Relaxed structures: MgZnO2

The outermost plane of Mg on both faces of a (11-20) film of MgZnO2 was replaced by Ni, Ge or Sn. The film has 20 atoms in its cell. They relaxed, at the in-plane lattice that an earlier step gave it.

A (11-20) film of MgZnO2, about 8 Å thick ({110} on the underlying cubic axes), relaxed in PBEsol (GPAW):
20
Lattice="5.1732 0 0 -1.7479 4.9063 0 0 0 19.0141" pbc="T T F"
O 0.785 1.283 6.542
O 2.64 3.624 6.542
Mg 2.587 0 6.589
Zn -0.874 2.453 6.64
Zn 0 0 7.921
Mg 1.713 2.453 7.947
O 3.37 1.196 7.985
O 0.055 3.71 7.985
Mg 2.587 0 9.507
O 0.842 1.255 9.507
Zn -0.874 2.453 9.507
O 2.583 3.652 9.507
O 3.37 1.196 11.029
O 0.055 3.71 11.029
Zn 0 0 11.093
Mg 1.713 2.453 11.067
Mg 2.587 0 12.425
Zn -0.874 2.453 12.374
O 0.785 1.283 12.472
O 2.64 3.624 12.472

A (11-20) film of MgZnO2, about 8 Å thick ({110} on the underlying cubic axes), with Ni for the outermost Mg, spin-polarized, relaxed in PBEsol (GPAW):
20
Lattice="5.1732 0 0 -1.7479 4.9063 0 0 0 18.9305" pbc="T T F"
O 0.818 1.26 6.531
O 2.608 3.647 6.531
Ni 2.587 0 6.578
Zn -0.874 2.453 6.563
Zn 0 0 7.854
O 3.368 1.196 7.942
Mg 1.713 2.453 7.886
O 0.058 3.71 7.942
Mg 2.587 0 9.465
O 0.814 1.279 9.465
Zn -0.874 2.453 9.465
O 2.611 3.628 9.465
O 3.368 1.196 10.988
Mg 1.713 2.453 11.045
O 0.058 3.71 10.988
Zn 0 0 11.076
Ni 2.587 0 12.353
O 0.818 1.26 12.4
Zn -0.874 2.453 12.367
O 2.608 3.647 12.4

A (11-20) film of MgZnO2, about 8 Å thick ({110} on the underlying cubic axes), with Ge for the outermost Mg, relaxed in PBEsol (GPAW):
20
Lattice="5.1732 0 0 -1.7479 4.9063 0 0 0 18.9305" pbc="T T F"
Ge 2.587 0 6.372
Zn -0.874 2.453 6.484
O 0.686 1.35 6.556
O 2.739 3.556 6.556
Zn 0 0 7.86
O 3.299 1.099 7.896
Mg 1.713 2.453 7.886
O 0.126 3.808 7.896
Mg 2.587 0 9.465
O 0.763 1.319 9.465
Zn -0.874 2.453 9.465
O 2.662 3.588 9.465
O 3.299 1.099 11.034
Mg 1.713 2.453 11.044
O 0.126 3.808 11.034
Zn 0 0 11.071
O 0.686 1.35 12.375
Zn -0.874 2.453 12.446
O 2.739 3.556 12.375
Ge 2.587 0 12.559

A (11-20) film of MgZnO2, about 8 Å thick ({110} on the underlying cubic axes), with Sn for the outermost Mg, relaxed in PBEsol (GPAW):
20
Lattice="5.1732 0 0 -1.7479 4.9063 0 0 0 18.9305" pbc="T T F"
Sn 2.587 0 6.141
O 0.69 1.345 6.544
Zn -0.874 2.453 6.539
O 2.735 3.561 6.544
Zn 0 0 7.9
O 3.333 1.138 7.923
Mg 1.713 2.453 7.913
O 0.093 3.768 7.923
Mg 2.587 0 9.465
O 0.799 1.291 9.465
Zn -0.874 2.453 9.465
O 2.627 3.616 9.465
Zn 0 0 11.03
O 3.333 1.138 11.007
Mg 1.713 2.453 11.017
O 0.093 3.768 11.007
O 0.69 1.345 12.386
Zn -0.874 2.453 12.391
O 2.735 3.561 12.386
Sn 2.587 0 12.789
